Monoclinic CuGa2Al3O8 from first principles

The starting structure is that of InGaZnO4 (R3m), with In replaced by Al and Zn replaced by equal parts of Cu and Al in one ordered arrangement.

Method
PBEsol: plane-wave DFT (VASP), gave the structure
PBE+U: plane-wave DFT (GPAW; U = 5.0 eV on Cu 3d), at the PBEsol geometry
SevenNet-l3i5: machine-learned potential, relaxed for itself

Computing times, on virtual CPUs of a shared server
Method | k-points | One run
PBEsol (VASP) | 8×5×8 | not given
PBE+U (GPAW) | 8×5×8 | 17 min on 4 CPUs
SevenNet-l3i5 | n/a | 1.2 s on 1 CPU
One run is the wall time to compute the 14-atom cell from scratch, at fixed geometry with those k-points, plus any analysis of its bands, orbitals and charges, which differs between methods.

Properties
Property | Method and value
Band gap (eV) | PBEsol gives 0.06, PBE+U gives 0.41
Formation energy (eV/atom) | PBEsol gives −2.299, SevenNet-l3i5 gives −2.206
Volume per atom (Å³) | PBEsol gives 10.71, SevenNet-l3i5 gives 11.09

The PBEsol gap is so narrow that the bands may be crossed or inverted.

Stability
At 0 K, SevenNet-l3i5 finds it unstable, with imaginary vibration at the zone centre (down to 43i cm⁻¹).

Structure
data_CuGa2Al3O8
_symmetry_space_group_name_H-M 'Cm'
_symmetry_Int_Tables_number 8
_cell_length_a 19.955
_cell_length_b 2.979
_cell_length_c 5.053
_cell_angle_alpha 90
_cell_angle_beta 93.11
_cell_angle_gamma 90
loop_
_atom_site_label
_atom_site_fract_x
_atom_site_fract_y
_atom_site_fract_z
O1 0.4403 0 0.1376
O2 0.0393 0 0.3183
O3 0.1734 0 0.0735
O4 0.3022 0 0.4133
O5 0.9541 0 0.652
O6 0.5463 0 0.8425
O7 0.6768 0 0.5805
O8 0.8216 0 0.9611
Al1 0.3475 0 0.1136
Al2 0.9916 0 0.9964
Al3 0.4987 0 0.4812
Cu1 0.859 0 0.5978
Ga1 0.2121 0 0.4232
Ga2 0.6371 0 0.909

Ga has 4 O at 1.80 to 1.89 Å; Cu has 4 O at 1.90 to 2.06 Å.